Relaxed structures: BeSiP2

The amount of B in BeSiP2 was varied, by putting it in place of one Si atom in cells of 28 and 16 atoms. In each cell the atoms and the lattice relaxed.

B substituting for Si in BeSiP2 (R3m), 14.3% B, relaxed in PBEsol (GPAW):
{"group": "R3", "cell": {"a": 9.413, "c": 17.543}, "sites": [["B", "3a", 0, 0, 0.0683], ["Be", "3a", 0, 0, 0.5767], ["Be", "9b", 0.0463, 0.2357, 0.2406], ["Be", "9b", 0.1485, 0.7127, 0.5794], ["P", "3a", 0, 0, 0.4532], ["P", "3a", 0, 0, 0.9563], ["P", "9b", 0.042, 0.2154, 0.1162], ["P", "9b", 0.0474, 0.2391, 0.6054], ["P", "9b", 0.1417, 0.7136, 0.9405], ["P", "9b", 0.1465, 0.7172, 0.454], ["Si", "9b", 0.0521, 0.2442, 0.7303], ["Si", "9b", 0.1418, 0.7193, 0.0653]]}

B substituting for Si in BeSiP2 (R3m), 25% B, relaxed in PBEsol (GPAW):
{"group": "R3m", "cell": {"a": 7.034, "c": 17.57}, "sites": [["B", "3a", 0, 0, 0.9978], ["Be", "3a", 0, 0, 0.5045], ["Be", "9b", 0.0085, 0.5042, 0.5031], ["P", "3a", 0, 0, 0.3815], ["P", "3a", 0, 0, 0.8848], ["P", "9b", 0.0021, 0.5011, 0.8687], ["P", "9b", 0.1782, 0.3563, 0.7119], ["Si", "9b", 0.1682, 0.3363, 0.3267]]}
